Relaxed structures: FeAl

In FeAl, one Fe atom in 16 was replaced by Zn, Mo or Os. All runs used one cell of 32 atoms, in which the atoms and the lattice relaxed.

Zn substituting for Fe in FeAl (Pm-3m), 1 in 16, spin-polarized, relaxed in PBEsol (GPAW):
{"group": "Fm-3m", "cell": {"a": 11.468}, "sites": [["Al", "32f", 0.1258, 0.1258, 0.3742], ["Al", "32f", 0.1292, 0.1292, 0.1292], ["Fe", "4b", 0, 0, 0.5], ["Fe", "8c", 0.25, 0.25, 0.25], ["Fe", "24d", 0, 0.25, 0.25], ["Fe", "24e", 0, 0, 0.2506], ["Zn", "4a", 0, 0, 0]]}

Mo substituting for Fe in FeAl (Pm-3m), 1 in 16, spin-polarized, relaxed in PBEsol (GPAW):
{"group": "Fm-3m", "cell": {"a": 11.506}, "sites": [["Al", "32f", 0.1251, 0.1251, 0.3749], ["Al", "32f", 0.1298, 0.1298, 0.1298], ["Fe", "4b", 0, 0, 0.5], ["Fe", "8c", 0.25, 0.25, 0.25], ["Fe", "24d", 0, 0.25, 0.25], ["Fe", "24e", 0, 0, 0.2491], ["Mo", "4a", 0, 0, 0]]}

Os substituting for Fe in FeAl (Pm-3m), 1 in 16, spin-polarized, relaxed in PBEsol (GPAW):
{"group": "Fm-3m", "cell": {"a": 11.473}, "sites": [["Al", "32f", 0.1254, 0.1254, 0.3746], ["Al", "32f", 0.1271, 0.1271, 0.1271], ["Fe", "4b", 0, 0, 0.5], ["Fe", "8c", 0.25, 0.25, 0.25], ["Fe", "24d", 0, 0.25, 0.25], ["Fe", "24e", 0, 0, 0.2515], ["Os", "4a", 0, 0, 0]]}
